Computed properties of Ba3Mg2Ta3Sb10 (Amm2)

Ba3Mg2Ta3Sb10 was modelled from Ba3Mg2Zr3Sb10 (Amm2; itself made from MgLa3Bi5 by substitution) by replacing Zr by Ta.

Structure relaxed by PBE in the program VASP. Relaxed separately: the machine-learned potential PET-MAD-S 1.6.

Computing times, on virtual CPUs of a shared server
Method | k-points | One run
PBE (VASP) | 5×4×4 | 3.4 min on 6 CPUs
MS2 (VASP) | 5×4×4 | 8.2 min on 8 CPUs
PET-MAD-S 1.6 | n/a | under 1 s on 1 CPU
One run is the wall time to compute the 18-atom cell from scratch, at fixed geometry with those k-points, plus any analysis of its bands, orbitals and charges, which differs between methods.

A machine-learned potential finds that this structure, once disturbed, distorts and gains at least 127 meV per atom. The density of states is a broadened average over interpolated bands, and can be 20% or more from the value at the Fermi level itself.

Property | Method and value
Formation energy (eV/atom) | PBE gives −0.093, PET-MAD-S 1.6 gives −0.161
Volume per atom (Å³) | PBE gives 27.33, PET-MAD-S 1.6 gives 26.93
Density of states within 0.4 eV of E_F (states/eV per atom) | PBE gives 0.66

It has no band gap in PBE, and the states at the Fermi level are mainly Ta d and Sb p.

At 0 K, PET-MAD-S 1.6 finds it unstable, with imaginary vibration at the zone centre (down to 71i cm⁻¹).

The crystal is orthorhombic (Amm2). Its primitive cell in POSCAR format:
Ba3Mg2Ta3Sb10
1.0
6.4838 0 0
0 8.2307 4.6083
0 -8.2307 4.6083
Mg Ta Sb Ba
2 3 10 3
Direct
0.7519 0.0182 0.0182
0.2481 0.0182 0.0182
0 0.5952 0.5952
0.5 0.0014 0.5998
0.5 0.5998 0.0014
0.5 0.9457 0.2474
0.7279 0.3642 0.6944
0.5 0.7405 0.7405
0 0.718 0.9463
0.5 0.2474 0.9457
0.2721 0.6944 0.3642
0.2721 0.3642 0.6944
0 0.9463 0.718
0 0.2895 0.2895
0.7279 0.6944 0.3642
0 0.0098 0.3887
0 0.3887 0.0098
0.5 0.3637 0.3637